Crystal record: Mn4CoGe3 (P-31m)

The starting structure is that of Mn4FeGe3 (P-31m), with Fe replaced by Co.

Method
VASP relaxed the atoms and the lattice in PBE, with PBE PAW potentials (Mn_pv, Co, Ge_d), a 520 eV cutoff, Gaussian smearing of 0.1 eV and 4×4×5 k-points along the computed cell's own vectors. The spins are collinear and spin–orbit coupling is left out, so no moment has an orbital part. An atom's moment is the part within a sphere round it, so the atoms' moments needn't add up to the cell's. In a test, such moments on V to Ni lay typically 0.2 to 0.4 μB from measured ordered moments. In a test, a search of spin orders like the one below ended with antiparallel spins for three in four known antiferromagnets, and with parallel ones for seven in eight ferromagnets.

Computing times, on virtual CPUs of a shared Intel Xeon server
Method | k-points | Work | Runs | Total CPU time
PBE (VASP) | 4×4×5 | 1 cell of 16 atoms, relaxed | 5 | 3.5 h
A total includes any relaxation, mostly from another method's geometry, and further runs for band edges, spin states, other properties or references, whose cells and meshes can differ.

The PBE formation energy is against the pure elements, each relaxed by the same method, and has no fitted corrections. In a test on known compounds, such values lay typically 0.05 eV per atom from measured enthalpies, and over 0.18 in one case of ten. It doesn't show whether the crystal is stable against other compounds.

Structure
The crystal is trigonal, P-31m (No. 162), with a = 7.119 Å, c = 4.911 Å. These and the sites are of the conventional cell, and the computed one has 16 atoms.

Element | Site | Position | Spin moment in PBE (μB)
Mn | 2c | 1/3, 2/3, 0 | 2.44
Mn | 6k | 0, 0.2409, 0.2401 | 3.05
Co | 2d | 1/3, 2/3, 1/2 | 0.96
Ge | 6k | 0, 0.6058, 0.2571 | −0.13

Results
Net spin moment of the 16-atom cell: PBE gives 24.48 μB
Formation energy: PBE gives −0.087 eV/atom
Volume: PBE gives 13.47 Å³ per atom

In PBE the state given has parallel spins, and no gap or one of under 0.1 eV. Its spins started with sizes of 4 μB on Mn and 2.5 μB on Co. The crystal was first relaxed from a start with parallel spins, and two other patterns of signs were then tried at that geometry. The first state is the one given. The nearest other had antiparallel spins that don't cancel, with a net moment of 17.63 μB for this cell, and lay 23 meV per atom of Co or Mn above it. An order that wasn't tried may lie lower. The relaxation kept the symmetry of the atoms and their starting spins. Any distortions of under 0.02 Å were then averaged out.